Relaxed structures: SnBiSbTe4

Biaxial strain was applied to a sheet of SnBiSbTe4 in its plane. Positive strain is tensile. Only the atoms relaxed in the strained cells.

A sheet of SnBiSbTe4, relaxed in PBEsol (VASP):
14
Lattice="4.3301 0 0 0 7.5178 0 0 0 24.1983" pbc="T T F"
Te 1.083 1.954 6.539
Te 3.248 5.573 6.571
Bi 3.248 0.634 8.237
Sb 1.083 4.375 8.222
Te 3.248 3.159 10.217
Te 1.083 6.862 10.242
Sn 1.083 1.876 12.042
Sn 3.248 5.641 12.156
Te 3.248 0.656 13.956
Te 1.083 4.359 13.981
Sb 3.248 3.142 15.976
Bi 1.083 6.884 15.961
Te 1.083 1.945 17.628
Te 3.248 5.563 17.659

A sheet of SnBiSbTe4, -1% biaxial strain in its plane, relaxed in PBEsol (VASP):
14
Lattice="4.2869 0 0 0 7.4432 0 0 0 24.1983" pbc="T T F"
Te 1.072 1.931 6.481
Te 3.215 5.52 6.51
Bi 3.215 0.625 8.201
Sb 1.072 4.331 8.18
Te 3.215 3.131 10.195
Te 1.072 6.789 10.227
Sn 1.072 1.858 12.037
Sn 3.215 5.585 12.161
Te 3.215 0.654 13.972
Te 1.072 4.312 14.003
Sb 3.215 3.112 16.018
Bi 1.072 6.818 15.997
Te 1.072 1.923 17.688
Te 3.215 5.513 17.717

A sheet of SnBiSbTe4, +1% biaxial strain in its plane, relaxed in PBEsol (VASP):
14
Lattice="4.3735 0 0 0 7.5935 0 0 0 24.1983" pbc="T T F"
Te 1.093 1.981 6.596
Te 3.28 5.626 6.63
Bi 3.28 0.643 8.268
Sb 1.093 4.421 8.265
Te 3.28 3.186 10.238
Te 1.093 6.938 10.257
Sn 1.093 1.895 12.05
Sn 3.28 5.698 12.148
Te 3.28 0.655 13.941
Te 1.093 4.407 13.96
Sb 3.28 3.173 15.933
Bi 1.093 6.951 15.931
Te 1.093 1.968 17.568
Te 3.28 5.612 17.603

A sheet of SnBiSbTe4, +2% biaxial strain in its plane, relaxed in PBEsol (VASP):
14
Lattice="4.4168 0 0 0 7.6687 0 0 0 24.1983" pbc="T T F"
Te 1.104 2.005 6.652
Te 3.313 5.679 6.688
Bi 3.313 0.652 8.305
Sb 1.104 4.464 8.301
Te 3.313 3.214 10.258
Te 1.104 7.013 10.273
Sn 1.104 1.912 12.049
Sn 3.313 5.757 12.149
Te 3.313 0.656 13.925
Te 1.104 4.455 13.94
Sb 3.313 3.205 15.897
Bi 1.104 7.016 15.893
Te 1.104 1.989 17.511
Te 3.313 5.664 17.546
